Crystal record: Ta3Si2Ge4 (C2)

Ta3Si2Ge4 was derived from TaSi2 (P6222) by replacing 66.7% of the Si by Ge in an ordered pattern.

VASP relaxed the cell in PBEsol, with PBE PAW potentials (Si, Ge_d, Ta_pv), a 500 eV cutoff, Gaussian smearing of 0.1 eV. A copy was also relaxed with the machine-learned potential MACE-MPA-0.

Computing times, on virtual CPUs of a shared server
Method | k-points | One run
PBEsol (VASP) | 7×7×5 | 3.5 min on 2 CPUs
r2SCAN (VASP) | 7×7×5 | 5.2 min on 2 CPUs
MACE-MPA-0 | n/a | under 1 s on 1 CPU
One run is the wall time to compute the 9-atom cell from scratch, at fixed geometry with those k-points, plus any analysis of its bands, orbitals and charges, which differs between methods.

The density of states is a broadened average over interpolated bands, and can be 20% or more from the value at the Fermi level itself.

The crystal is monoclinic (C2). Its primitive cell in POSCAR format:
Ta3Si2Ge4
1.0
4.8785 0 -0.0036
-2.4393 4.2341 0.0018
-0.005 0 6.674
Ge Si Ta
4 2 3
Direct
0.8366 0.6732 0.5
0.1671 0.8419 0.8366
0.6747 0.8419 0.1634
0.1633 0.3266 0.5
0.838 0.1604 0.8322
0.3224 0.1604 0.1678
0.9968 0.496 0.1633
0.4992 0.496 0.8367
0.5019 0.0038 0.5

Method | Formation energy (eV/atom) | Volume per atom (Å³) | Bulk modulus (GPa) | Density of states within 0.4 eV of E_F (states/eV per atom)
PBEsol | −0.384 | 15.32 | n/a | 0.31
MACE-MPA-0 | −0.295 | 15.54 | 202 | n/a

It has no band gap in PBEsol, and the states at the Fermi level are mainly Ta d.

At 0 K, MACE-MPA-0 finds no imaginary vibration in a supercell of 72 atoms. Its PBEsol energy of mixing from TaSi2 and TaGe2 in the P6222 structure is +18 meV/atom.